Relaxed structures: CaGa2SiN4

Films of CaGa2SiN4 with (100) faces were cut to different thicknesses. Each has the bulk's composition, and bare surfaces. Indices refer to the conventional cell of the ordered crystal (I-42m). The in-plane lattice was held at the bulk's, and all atoms relaxed.

The (100) surface of CaGa2SiN4 (I-42m), 4.9 Å film, relaxed in HSE06:
16
Lattice="7.8136 0 0 0 4.8943 0 0 0 17.4625" pbc="T T F"
N 1.37 1.673 6.632
N 6.444 3.221 6.632
Ca 3.907 2.447 6.92
Si 0 2.447 7.335
Ga 1.602 0.364 7.889
Ga 6.212 4.53 7.889
N 6.994 1.283 8.527
N 0.82 3.611 8.527
N 3.087 1.164 8.935
N 4.726 3.731 8.935
Ga 5.509 2.083 9.574
Ga 2.305 2.811 9.574
Si 3.907 0 10.127
Ca 0 0 10.542
N 5.276 0.774 10.83
N 2.537 4.12 10.83

The (100) surface of CaGa2SiN4 (I-42m), 4.9 Å film, relaxed in PBEsol:
16
Lattice="7.7157 0 0 0 4.9132 0 0 0 17.4625" pbc="T T F"
N 1.394 1.695 6.62
N 6.322 3.219 6.62
Ca 3.858 2.457 6.939
Si 0 2.457 7.314
Ga 1.589 0.372 7.881
Ga 6.127 4.541 7.881
N 6.918 1.282 8.508
N 0.798 3.632 8.508
N 3.06 1.175 8.954
N 4.656 3.738 8.954
Ga 5.447 2.085 9.581
Ga 2.269 2.828 9.581
Si 3.858 0 10.149
Ca 0 0 10.524
N 5.251 0.762 10.843
N 2.464 4.151 10.843

The (100) surface of CaGa2SiN4 (I-42m), 4.9 Å film, relaxed in r2SCAN:
16
Lattice="7.7419 0 0 0 4.9131 0 0 0 17.4625" pbc="T T F"
N 1.371 1.679 6.619
N 6.371 3.234 6.619
Ca 3.871 2.457 6.92
Si 0 2.457 7.32
Ga 1.593 0.364 7.876
Ga 6.149 4.549 7.876
N 6.925 1.29 8.507
N 0.817 3.623 8.507
N 3.054 1.167 8.955
N 4.688 3.746 8.955
Ga 5.464 2.093 9.587
Ga 2.278 2.82 9.587
Si 3.871 0 10.143
Ca 0 0 10.543
N 5.242 0.778 10.844
N 2.5 4.135 10.844

The (100) surface of CaGa2SiN4 (I-42m), 7.4 Å film, relaxed in HSE06:
24
Lattice="7.8136 0 0 0 4.8943 0 0 0 19.9191" pbc="T T F"
N 1.215 1.515 6.572
N 6.599 3.379 6.572
Ca 3.907 2.447 7.234
Si 0 2.447 7.345
Ga 1.673 0.205 7.704
Ga 6.14 4.689 7.704
N 6.762 1.427 8.487
N 1.051 3.468 8.487
N 2.964 1.041 8.937
N 4.849 3.854 8.937
Ca 0 0 9.96
Si 3.907 0 9.96
Ga 2.034 2.447 9.96
Ga 5.779 2.447 9.96
N 4.849 1.041 10.982
N 2.964 3.854 10.982
N 1.051 1.427 11.432
N 6.762 3.468 11.432
Ga 6.14 0.205 12.215
Ga 1.673 4.689 12.215
Si 0 2.447 12.574
Ca 3.907 2.447 12.685
N 6.599 1.515 13.347
N 1.215 3.379 13.347

The (100) surface of CaGa2SiN4 (I-42m), 7.4 Å film, relaxed in PBEsol:
24
Lattice="7.7157 0 0 0 4.9132 0 0 0 19.9191" pbc="T T F"
N 1.249 1.549 6.552
N 6.466 3.364 6.552
Ca 3.858 2.457 7.224
Si 0 2.457 7.326
Ga 1.659 0.209 7.684
Ga 6.057 4.705 7.684
N 6.69 1.425 8.472
N 1.026 3.488 8.472
N 2.924 1.053 8.935
N 4.792 3.86 8.935
Ca 0 0 9.96
Si 3.858 0 9.96
Ga 2.001 2.457 9.96
Ga 5.715 2.457 9.96
N 4.792 1.053 10.984
N 2.924 3.86 10.984
N 1.026 1.425 11.448
N 6.69 3.488 11.448
Ga 6.057 0.209 12.235
Ga 1.659 4.705 12.235
Si 0 2.457 12.593
Ca 3.858 2.457 12.695
N 6.466 1.549 13.367
N 1.249 3.364 13.367

The (100) surface of CaGa2SiN4 (I-42m), 7.4 Å film, relaxed in r2SCAN:
24
Lattice="7.7419 0 0 0 4.9131 0 0 0 19.9191" pbc="T T F"
N 1.227 1.532 6.561
N 6.515 3.381 6.561
Ca 3.871 2.457 7.212
Si 0 2.457 7.331
Ga 1.667 0.205 7.688
Ga 6.075 4.709 7.688
N 6.702 1.431 8.471
N 1.04 3.482 8.471
N 2.931 1.046 8.94
N 4.81 3.867 8.94
Ca 0 0 9.96
Si 3.871 0 9.96
Ga 2.014 2.457 9.96
Ga 5.727 2.457 9.96
N 4.81 1.046 10.979
N 2.931 3.867 10.979
N 1.04 1.431 11.448
N 6.702 3.482 11.448
Ga 6.075 0.205 12.231
Ga 1.667 4.709 12.231
Si 0 2.457 12.588
Ca 3.871 2.457 12.707
N 6.515 1.532 13.358
N 1.227 3.381 13.358

The (100) surface of CaGa2SiN4 (I-42m), 9.8 Å film, relaxed in HSE06:
32
Lattice="7.8136 0 0 0 4.8943 0 0 0 22.3757" pbc="T T F"
N 1.291 1.588 6.612
N 6.523 3.306 6.612
Ca 3.907 2.447 7.158
Si 0 2.447 7.348
Ga 1.64 0.272 7.795
Ga 6.174 4.622 7.795
N 6.879 1.353 8.52
N 0.934 3.541 8.52
N 3.016 1.117 8.95
N 4.797 3.777 8.95
Ga 5.85 2.354 9.887
Ga 1.963 2.54 9.887
Si 3.907 0 9.958
Ca 0 0 10.217
N 5.033 0.881 10.945
N 2.781 4.013 10.945
N 1.126 1.566 11.431
N 6.688 3.328 11.431
Ca 3.907 2.447 12.158
Si 0 2.447 12.418
Ga 1.943 0.093 12.488
Ga 5.87 4.801 12.488
N 6.923 1.33 13.425
N 0.891 3.565 13.425
N 2.973 1.094 13.855
N 4.841 3.8 13.855
Ga 5.547 2.175 14.58
Ga 2.267 2.719 14.58
Si 3.907 0 15.028
Ca 0 0 15.218
N 5.197 0.859 15.763
N 2.616 4.035 15.763

The (100) surface of CaGa2SiN4 (I-42m), 9.8 Å film, relaxed in PBEsol:
32
Lattice="7.7157 0 0 0 4.9132 0 0 0 22.3757" pbc="T T F"
N 1.314 1.611 6.594
N 6.402 3.303 6.594
Ca 3.858 2.457 7.149
Si 0 2.457 7.329
Ga 1.629 0.276 7.78
Ga 6.086 4.637 7.78
N 6.8 1.354 8.505
N 0.915 3.559 8.505
N 2.99 1.131 8.943
N 4.726 3.782 8.943
Ga 5.775 2.365 9.878
Ga 1.941 2.548 9.878
Si 3.858 0 9.961
Ca 0 0 10.21
N 4.983 0.886 10.95
N 2.732 4.027 10.95
N 1.126 1.57 11.426
N 6.59 3.343 11.426
Ca 3.858 2.457 12.166
Si 0 2.457 12.415
Ga 1.917 0.091 12.498
Ga 5.799 4.822 12.498
N 6.848 1.325 13.433
N 0.868 3.588 13.433
N 2.943 1.102 13.87
N 4.773 3.811 13.87
Ga 5.487 2.181 14.596
Ga 2.229 2.732 14.596
Si 3.858 0 15.046
Ca 0 0 15.227
N 5.172 0.846 15.781
N 2.544 4.067 15.781

The (100) surface of CaGa2SiN4 (I-42m), 9.8 Å film, relaxed in r2SCAN:
32
Lattice="7.7419 0 0 0 4.9131 0 0 0 22.3757" pbc="T T F"
N 1.292 1.594 6.596
N 6.45 3.319 6.596
Ca 3.871 2.457 7.138
Si 0 2.457 7.332
Ga 1.638 0.268 7.775
Ga 6.104 4.645 7.775
N 6.808 1.363 8.5
N 0.934 3.55 8.5
N 2.991 1.122 8.948
N 4.751 3.791 8.948
Ga 5.792 2.366 9.882
Ga 1.95 2.547 9.882
Si 3.871 0 9.958
Ca 0 0 10.201
N 4.993 0.885 10.946
N 2.749 4.028 10.946
N 1.122 1.571 11.43
N 6.62 3.342 11.43
Ca 3.871 2.457 12.174
Si 0 2.457 12.417
Ga 1.921 0.09 12.493
Ga 5.821 4.823 12.493
N 6.862 1.335 13.428
N 0.88 3.578 13.428
N 2.937 1.094 13.875
N 4.805 3.819 13.875
Ga 5.509 2.188 14.601
Ga 2.233 2.725 14.601
Si 3.871 0 15.044
Ca 0 0 15.238
N 5.163 0.862 15.779
N 2.579 4.051 15.779

The (100) surface of CaGa2SiN4 (I-42m), 12.3 Å film, relaxed in HSE06:
40
Lattice="7.8136 0 0 0 4.8943 0 0 0 24.8323" pbc="T T F"
N 1.261 1.558 6.593
N 6.552 3.336 6.593
Ca 3.907 2.447 7.185
Si 0 2.447 7.345
Ga 1.648 0.243 7.757
Ga 6.166 4.651 7.757
N 6.831 1.384 8.506
N 0.982 3.51 8.506
N 2.99 1.085 8.944
N 4.823 3.809 8.944
Si 3.907 0 9.95
Ga 5.825 2.396 9.914
Ga 1.989 2.498 9.914
Ca 0 0 10.122
N 4.952 0.96 10.953
N 2.862 3.934 10.953
N 1.066 1.483 11.424
N 6.747 3.411 11.424
Ga 1.981 0 12.416
Ga 5.833 0 12.416
Si 0 2.447 12.416
Ca 3.907 2.447 12.416
N 6.747 1.483 13.408
N 1.066 3.411 13.408
N 2.862 0.96 13.879
N 4.952 3.934 13.879
Ca 0 0 14.71
Si 3.907 0 14.883
Ga 1.989 2.396 14.918
Ga 5.825 2.498 14.918
N 4.823 1.085 15.888
N 2.99 3.809 15.888
N 0.982 1.384 16.326
N 6.831 3.51 16.326
Ga 6.166 0.243 17.075
Ga 1.648 4.651 17.075
Si 0 2.447 17.487
Ca 3.907 2.447 17.648
N 6.552 1.558 18.239
N 1.261 3.336 18.239

The (100) surface of CaGa2SiN4 (I-42m), 12.3 Å film, relaxed in PBEsol:
40
Lattice="7.7157 0 0 0 4.9132 0 0 0 24.8323" pbc="T T F"
N 1.288 1.585 6.568
N 6.428 3.329 6.568
Ca 3.858 2.457 7.171
Si 0 2.457 7.319
Ga 1.637 0.247 7.732
Ga 6.078 4.666 7.732
N 6.752 1.385 8.482
N 0.964 3.528 8.482
N 2.959 1.099 8.933
N 4.757 3.814 8.933
Si 3.858 0 9.946
Ga 5.755 2.407 9.903
Ga 1.961 2.506 9.903
Ca 0 0 10.104
N 4.899 0.969 10.952
N 2.816 3.945 10.952
N 1.055 1.486 11.414
N 6.66 3.427 11.414
Ga 1.948 0 12.416
Ga 5.767 0 12.416
Si 0 2.457 12.416
Ca 3.858 2.457 12.416
N 6.66 1.486 13.419
N 1.055 3.427 13.419
N 2.816 0.969 13.88
N 4.899 3.945 13.88
Ca 0 0 14.728
Si 3.858 0 14.887
Ga 1.961 2.407 14.93
Ga 5.755 2.506 14.93
N 4.757 1.099 15.9
N 2.959 3.814 15.9
N 0.964 1.385 16.35
N 6.752 3.528 16.35
Ga 6.078 0.247 17.1
Ga 1.637 4.666 17.1
Si 0 2.457 17.513
Ca 3.858 2.457 17.661
N 6.428 1.585 18.264
N 1.288 3.329 18.264

The (100) surface of CaGa2SiN4 (I-42m), 12.3 Å film, relaxed in r2SCAN:
40
Lattice="7.7419 0 0 0 4.9131 0 0 0 24.8323" pbc="T T F"
N 1.267 1.568 6.573
N 6.475 3.345 6.573
Ca 3.871 2.457 7.159
Si 0 2.457 7.323
Ga 1.645 0.241 7.732
Ga 6.096 4.672 7.732
N 6.763 1.392 8.48
N 0.979 3.521 8.48
N 2.963 1.091 8.938
N 4.779 3.822 8.938
Si 3.871 0 9.944
Ga 5.771 2.407 9.905
Ga 1.971 2.506 9.905
Ca 0 0 10.103
N 4.915 0.963 10.947
N 2.827 3.951 10.947
N 1.058 1.489 11.42
N 6.684 3.424 11.42
Ga 1.957 0 12.416
Ga 5.785 0 12.416
Si 0 2.457 12.416
Ca 3.871 2.457 12.416
N 6.684 1.489 13.413
N 1.058 3.424 13.413
N 2.827 0.963 13.885
N 4.915 3.951 13.885
Ca 0 0 14.729
Si 3.871 0 14.888
Ga 1.971 2.407 14.927
Ga 5.771 2.506 14.927
N 4.779 1.091 15.894
N 2.963 3.822 15.894
N 0.979 1.392 16.352
N 6.763 3.521 16.352
Ga 6.096 0.241 17.1
Ga 1.645 4.672 17.1
Si 0 2.457 17.509
Ca 3.871 2.457 17.673
N 6.475 1.568 18.259
N 1.267 3.345 18.259

The (100) surface of CaGa2SiN4 (I-42m), 12.3 Å film, relaxed in r2SCAN+rVV10:
40
Lattice="7.6387 0 0 0 4.9237 0 0 0 24.8323" pbc="T T F"
N 1.274 1.58 6.555
N 6.365 3.343 6.555
Ca 3.819 2.462 7.134
Si 0 2.462 7.302
Ga 1.625 0.245 7.718
Ga 6.014 4.679 7.718
N 6.678 1.392 8.462
N 0.961 3.532 8.462
N 2.921 1.095 8.935
N 4.718 3.829 8.935
Si 3.819 0 9.941
Ga 5.696 2.412 9.896
Ga 1.943 2.512 9.896
Ca 0 0 10.097
N 4.858 0.965 10.943
N 2.78 3.959 10.943
N 1.049 1.494 11.417
N 6.59 3.43 11.417
Ga 1.928 0 12.416
Ga 5.71 0 12.416
Si 0 2.462 12.416
Ca 3.819 2.462 12.416
N 6.59 1.494 13.416
N 1.049 3.43 13.416
N 2.78 0.965 13.889
N 4.858 3.959 13.889
Ca 0 0 14.735
Si 3.819 0 14.891
Ga 1.943 2.412 14.936
Ga 5.696 2.512 14.936
N 4.718 1.095 15.897
N 2.921 3.829 15.897
N 0.961 1.392 16.37
N 6.678 3.532 16.37
Ga 6.014 0.245 17.115
Ga 1.625 4.679 17.115
Si 0 2.462 17.53
Ca 3.819 2.462 17.698
N 6.365 1.58 18.277
N 1.274 3.343 18.277
